Relaxed structures: SnZnO2

In SnZnO2, every Zn atom was replaced by Mg, Cu or Cd. Each began in the structure of SnZnO2, and the atoms and the lattice relaxed within its symmetry.

SnZnO2 (P4mm), unstable to distortion according to a learned potential, relaxed in PBE+D3(BJ) (GPAW):
{"group": "P4mm", "cell": {"a": 3.872, "c": 4.452}, "sites": [["O", "2c", 0, 0.5, 0.0302], ["Sn", "1b", 0.5, 0.5, 0.7828], ["Zn", "1a", 0, 0, 0.1568]]}

SnMgO2 (P4mm), unstable to distortion according to a learned potential, relaxed in PBE+D3(BJ) (GPAW):
{"group": "P4mm", "cell": {"a": 3.854, "c": 4.59}, "sites": [["Mg", "1a", 0, 0, 0.1475], ["O", "2c", 0, 0.5, 0.0294], ["Sn", "1b", 0.5, 0.5, 0.7937]]}

SnCdO2 (P4mm), held on the lattice of SnZnO2, relaxed in PBE+D3(BJ) (GPAW):
{"group": "P4mm", "cell": {"a": 3.872, "c": 4.452}, "sites": [["Cd", "1a", 0, 0, 0.2426], ["O", "2c", 0, 0.5, 0.9936], ["Sn", "1b", 0.5, 0.5, 0.7702]]}
